InGa4N4Sb (Imm2)

InGa4N4Sb was modelled from InGa4P4Sb (Imm2; itself made from GaP by substitution) by replacing P by N.

How was it computed?
The geometry is from r2SCAN (VASP, 520 eV cutoff) under symmetry constraints. Values from the machine-learned potential PET-OMat-S follow a separate relaxation.

Computing times, on virtual CPUs of a shared Intel Xeon server
Method | k-points | One run
r2SCAN (VASP) | 8×8×8 | 2.9 min on 6 CPUs
SCAN+rVV10 (VASP) | 8×8×8 | 6.2 min on 4 CPUs
HSE06 (VASP) | 5×5×5 | 90 min on 16 CPUs
PET-OMat-S | n/a | under 1 s on 1 CPU
One run is the wall time to compute the 10-atom cell from scratch, at fixed geometry with those k-points, plus any analysis of its bands, orbitals and charges, which differs between methods.

The density of states is a broadened average over interpolated bands, and can be 20% or more from the value at the Fermi level itself.

Where are the atoms?
{"space_group": "Imm2 (No. 44)", "abc_angstrom": [3.202, 18.82, 4.892], "angles": [90, 90, 90], "sites": [["N", "4d", 0, 0.1285, 0.7509], ["N", "4d", 0, 0.2904, 0.7553], ["Ga", "4d", 0, 0.3651, 0.0304], ["Ga", "4d", 0, 0.2054, 0.0149], ["In", "2a", 0, 0, 0.83], ["Sb", "2b", 0.5, 0, 0.317]]}

What does the calculation predict?
Method | Formation energy (eV/atom) | Volume per atom (Å³) | Bulk modulus (GPa) | Density of states within 0.4 eV of E_F (states/eV per atom)
r2SCAN | −0.294 | 14.74 | n/a | 0.09
PET-OMat-S | −0.180 | 15.16 | 106 | n/a

It has no band gap in r2SCAN.

What is known of its stability?
At 0 K, PET-OMat-S finds no imaginary vibration in a supercell of 80 atoms.